Relaxed structures: Sn4SiGe3

The amount of In in strained Sn4SiGe3 was varied, by putting it in place of one Sn atom (next to 3 Ge and 1 Sn) in cells of 32 and 8 atoms. In each cell the atoms and the lattice normal to the strained plane relaxed.

In substituting for Sn (next to 3 Ge and 1 Sn) in Sn4SiGe3 (P3m1), under +3% of biaxial strain in the (0001) plane (on the ordered crystal's own axes), 6.25% In, relaxed in PBEsol (VASP):
{"group": "P3m1", "cell": {"a": 8.828, "c": 13.991}, "sites": [["Ge", "1b", "1/3", "2/3", 0.0909], ["Ge", "1b", "1/3", "2/3", 0.9143], ["Ge", "1c", "2/3", "1/3", 0.1422], ["Ge", "3d", 0.1665, 0.3331, 0.1404], ["Ge", "3d", 0.3285, 0.1643, 0.9153], ["Ge", "3d", 0.3356, 0.1678, 0.0909], ["In", "1a", 0, 0, 0.8573], ["Si", "1b", "1/3", "2/3", 0.598], ["Si", "3d", 0.3315, 0.1657, 0.5962], ["Sn", "1a", 0, 0, 0.6559], ["Sn", "1b", "1/3", "2/3", 0.4128], ["Sn", "1c", "2/3", "1/3", 0.3316], ["Sn", "3d", 0.1669, 0.3337, 0.3313], ["Sn", "3d", 0.3337, 0.1668, 0.4116], ["Sn", "3d", 0.5007, 0.0014, 0.6541], ["Sn", "3d", 0.5023, 0.0045, 0.8592]]}

In substituting for Sn (next to 3 Ge and 1 Sn) in Sn4SiGe3 (P3m1), under +3% of biaxial strain in the (0001) plane (on the ordered crystal's own axes), 25% In, relaxed in PBEsol (VASP):
8
Lattice="2.207 3.8227 0 2.207 -3.8227 0 0 0 -14.0405" pbc="T T T"
Ge 0 0 -12.848
In 2.207 -1.274 -12.063
Sn 2.207 -1.274 -9.199
Si 0 0 -8.385
Sn 0 0 -5.8
Sn 2.207 1.274 -4.644
Ge 2.207 1.274 -1.973
Ge 0 0 -1.251
